Relaxed structures: SrGeF

The outermost plane of Ge on both faces of a (11-20) film of SrGeF was replaced by Si, Sn or Pb. The film has 24 atoms in its cell. They relaxed, at the in-plane lattice that an earlier step gave it.

A (11-20) film of SrGeF, about 8 Å thick (on the ordered crystal's own axes), relaxed in PBEsol (GPAW):
24
Lattice="8.9071 0.0002 0 -1.8571 6.7949 0 0 0 19.0969" pbc="T T F"
Ge 8.449 1.135 6.239
Ge -1.399 5.66 6.239
Sr 5.471 2.851 6.603
Sr 1.579 3.944 6.603
F 3.156 2.115 6.671
F 3.894 4.68 6.671
Sr 2.446 0.631 8.466
Ge -0.306 2.286 8.469
Ge 7.356 4.509 8.469
Sr 4.604 6.164 8.466
F 5.022 1.381 8.559
F 2.028 5.414 8.559
F 2.956 2.016 10.538
F 4.094 4.779 10.538
Ge 8.285 1.111 10.628
Sr 5.533 2.767 10.631
Sr 1.517 4.028 10.631
Ge -1.235 5.684 10.628
F 4.823 1.282 12.425
F 2.227 5.513 12.425
Sr 2.508 0.547 12.493
Sr 4.543 6.249 12.493
Ge -0.47 2.262 12.858
Ge 7.52 4.533 12.858

A (11-20) film of SrGeF, about 8 Å thick (on the ordered crystal's own axes), with Si for the outermost Ge, relaxed in PBEsol (GPAW):
24
Lattice="8.9071 0.0002 0 -1.8571 6.7949 0 0 0 19.6199" pbc="T T F"
Si 8.483 1.087 6.596
Si -1.433 5.708 6.596
Sr 5.485 2.861 6.847
Sr 1.566 3.934 6.847
F 3.164 2.116 6.918
F 3.886 4.679 6.918
Sr 2.456 0.632 8.717
Ge -0.305 2.274 8.725
Ge 7.355 4.521 8.725
Sr 4.595 6.164 8.717
F 5.027 1.389 8.813
F 2.023 5.407 8.813
F 2.952 2.009 10.807
F 4.098 4.786 10.807
Ge 8.283 1.124 10.895
Sr 5.523 2.766 10.902
Sr 1.527 4.029 10.902
Ge -1.233 5.671 10.895
F 4.814 1.281 12.702
F 2.236 5.514 12.702
Sr 2.494 0.537 12.772
Sr 4.556 6.258 12.772
Si -0.504 2.311 13.024
Si 7.555 4.484 13.024

A (11-20) film of SrGeF, about 8 Å thick (on the ordered crystal's own axes), with Sn for the outermost Ge, relaxed in PBEsol (GPAW):
24
Lattice="8.9071 0.0002 0 -1.8571 6.7949 0 0 0 19.6199" pbc="T T F"
Sn 8.361 1.27 6.261
Sn -1.311 5.525 6.261
F 3.134 2.099 6.946
Sr 5.413 2.829 6.865
Sr 1.637 3.966 6.865
F 3.916 4.696 6.946
Sr 2.443 0.628 8.742
Ge -0.31 2.305 8.739
Ge 7.36 4.491 8.739
Sr 4.607 6.168 8.742
F 5.007 1.372 8.838
F 2.043 5.423 8.838
F 2.972 2.025 10.782
F 4.078 4.77 10.782
Ge 8.288 1.093 10.881
Sr 5.535 2.77 10.877
Sr 1.515 4.025 10.877
Ge -1.238 5.702 10.881
F 4.844 1.299 12.674
F 2.206 5.496 12.674
Sr 2.566 0.569 12.754
Sr 4.484 6.226 12.754
Sn -0.382 2.127 13.359
Sn 7.432 4.668 13.359

A (11-20) film of SrGeF, about 8 Å thick (on the ordered crystal's own axes), with Pb for the outermost Ge, relaxed in PBEsol (GPAW):
24
Lattice="8.9071 0.0002 0 -1.8571 6.7949 0 0 0 19.6199" pbc="T T F"
Pb 8.365 1.34 6.129
Pb -1.315 5.456 6.129
Sr 5.39 2.815 6.908
Sr 1.66 3.98 6.908
F 3.12 2.094 6.965
F 3.93 4.701 6.965
Ge -0.316 2.308 8.734
Ge 7.366 4.487 8.734
Sr 2.419 0.619 8.752
Sr 4.631 6.176 8.752
F 5.005 1.361 8.853
F 2.045 5.434 8.853
F 2.973 2.037 10.766
F 4.077 4.759 10.766
Ge 8.295 1.09 10.886
Sr 5.56 2.779 10.868
Sr 1.49 4.017 10.868
Ge -1.245 5.705 10.886
Sr 2.588 0.582 12.712
F 4.858 1.303 12.655
F 2.192 5.492 12.655
Sr 4.462 6.213 12.712
Pb -0.386 2.058 13.491
Pb 7.436 4.737 13.491
